Monoclinic Au7Ag5 from first principles

The starting structure is a calculated one from the Alexandria database (agm005538277).

We optimised the atoms and lattice with plane-wave r2SCAN in our DFT code, keeping the symmetry. For comparison we relaxed it with PBEsol (our DFT code) and the machine-learned potential PET-OMAD-S.

Computing times, on virtual CPUs of a shared AMD EPYC server
Method | k-points | One run
r2SCAN (our DFT code) | 8×8×4 | 89 s on 2 CPUs
r2SCAN (VASP) | 8×8×4 | not given
PBEsol (our DFT code) | 8×8×4 | 1.8 min on 1 CPU
r2SCAN+D3(BJ)+SOC (our DFT code) | 8×8×4 | 85 s on 6 CPUs
HSE06 (our DFT code) | 8×8×4 | 63 s on 16 CPUs
PET-OMAD-S | n/a | under 1 s on 1 CPU
One run is the wall time to compute the 12-atom cell from scratch, at fixed geometry with those k-points, plus any analysis of its bands, orbitals and charges, which differs between methods.

The density of states is a broadened average over interpolated bands, and can be 20% or more from the value at the Fermi level itself.

Property | r2SCAN | PBEsol | PET-OMAD-S
Formation energy (eV/atom) | −0.068 | −0.052 | −0.043
Volume per atom (Å³) | 17.42 | 16.83 | 16.82
Bulk modulus (GPa) | n/a | 151 | 136
Density of states within 0.4 eV of E_F (states/eV per atom) | 0.26 | 0.27 | n/a
Highest phonon at Γ (cm⁻¹) | n/a | 169 | 162

It has no band gap in r2SCAN. It has none in HSE06 either.

At 0 K, PBEsol finds no imaginary vibration at the zone centre.

data_Au7Ag5
_symmetry_space_group_name_H-M 'C2/m'
_symmetry_Int_Tables_number 12
_cell_length_a 5.032
_cell_length_b 8.763
_cell_length_c 9.633
_cell_angle_alpha 90
_cell_angle_beta 100.26
_cell_angle_gamma 90
loop_
_atom_site_label
_atom_site_fract_x
_atom_site_fract_y
_atom_site_fract_z
Ag1 0 0 0
Ag2 0 0.1661 0.5
Ag3 0.249 0 0.7506
Au1 0 0.5 0.5
Au2 0.2516 0.1663 0.2516
Au3 0 0.3327 0